SrLa2Cr2O7 (I4/mmm)

The starting structure is that of BaLa2Fe2O7 (I4/mmm), with Fe replaced by Cr, and Ba replaced by Sr.

Method
VASP relaxed the atoms and the lattice in PBE+U, with PBE PAW potentials (O, Cr_pv, Sr_sv, La), a 520 eV cutoff, Gaussian smearing of 0.05 eV, U = 3.7 eV on Cr d and 4×4×4 k-points along the computed cell's own vectors. r2SCAN was run once at that geometry, with no U, from the same starting spins. Its potential for Cr has the 3p shell in the core. The spins are collinear and spin–orbit coupling is left out, so no moment has an orbital part. An atom's moment is the part within a sphere round it, so the atoms' moments needn't add up to the cell's. In a test, such moments on V to Ni lay typically 0.2 to 0.4 μB from measured ordered moments. In a test, a search of spin orders like the one below ended with antiparallel spins for three in four known antiferromagnets, and with parallel ones for seven in eight ferromagnets.

Computing times, on virtual CPUs of a shared server
Method | k-points | Work | Runs | Total CPU time
PBE+U (VASP) | 4×4×4 | 1 cell of 24 atoms, relaxed | 8 | 4.2 h
r2SCAN (VASP) | 4×4×4 | 1 cell of 24 atoms, fixed geometry | 1 | 72 min
A total includes any relaxation, mostly from another method's geometry, and further runs for band edges, spin states, other properties or references, whose cells and meshes can differ.

A machine-learned potential finds that the relaxed structure, once disturbed, distorts and gains about 6 meV per atom or more. The PBE+U formation energy is against the pure elements, each relaxed by the same method but with no U on Cr. It includes the fitted corrections of Wang et al. (2021) that the Materials Project uses: −0.687 eV for each O and −1.999 eV for each Cr. In a test on known compounds, such values lay typically 0.05 eV per atom from measured enthalpies, and over 0.18 in one case of ten. It doesn't show whether the crystal is stable against other compounds.

Results
Property | Method and value
Net spin moment of the 24-atom cell | PBE+U gives 0.00 μB, r2SCAN gives 0.00 μB
Formation energy | PBE+U gives −3.170 eV/atom
Volume | PBE+U gives 13.19 Å³ per atom

In PBE+U the state given has antiparallel spins that cancel, and a gap at the computed k-points. Its spins started with sizes of 4 μB on Cr. The cell was doubled to hold this order. The crystal was first relaxed from a start with parallel spins, and two other patterns of signs were then tried at that geometry. The lower lay 71 meV per atom of Cr below the first state, so it was relaxed in its turn and is the one given. The first had parallel spins, with a net moment of 12.00 μB for this cell. An order that wasn't tried may lie lower. The relaxation kept the symmetry of the atoms and their starting spins. Any distortions of under 0.02 Å were then averaged out.

Structure
The crystal is tetragonal (I4/mmm). Its 24-atom cell in POSCAR format:
SrLa2Cr2O7
1.0
3.9474 3.9474 0
-3.9474 3.9474 0
-1.9737 1.9737 10.1548
O Cr Sr La
14 4 2 4
Direct
0.5 0.703 0.594
0.5 0.297 0.406
0.25 0.8538 0.7924
0.75 0.8538 0.7924
0.75 0.1462 0.2076
0.25 0.1462 0.2076
0 0 0
0 0.203 0.594
0 0.797 0.406
0.75 0.3538 0.7924
0.25 0.3538 0.7924
0.25 0.6462 0.2076
0.75 0.6462 0.2076
0.5 0.5 0
0.5 0.5973 0.8053
0.5 0.4027 0.1947
0 0.0973 0.8053
0 0.9027 0.1947
0.5 0 0
0 0.5 0
0.5 0.8195 0.361
0.5 0.1805 0.639
0 0.3195 0.361
0 0.6805 0.639

Spin moments in μB, in the same order of atoms:
PBE+U: −0.02 0.02 0.00 0.00 0.00 0.00 0.00 0.02 −0.02 0.00 0.00 0.00 0.00 0.00 2.85 −2.85 −2.85 2.85 0.00 0.00 0.00 0.00 0.00 0.00
r2SCAN: −0.01 0.01 0.00 0.00 0.00 0.00 0.00 0.01 −0.01 0.00 0.00 0.00 0.00 0.00 2.75 −2.75 −2.75 2.75 0.00 0.00 0.00 0.00 0.00 0.00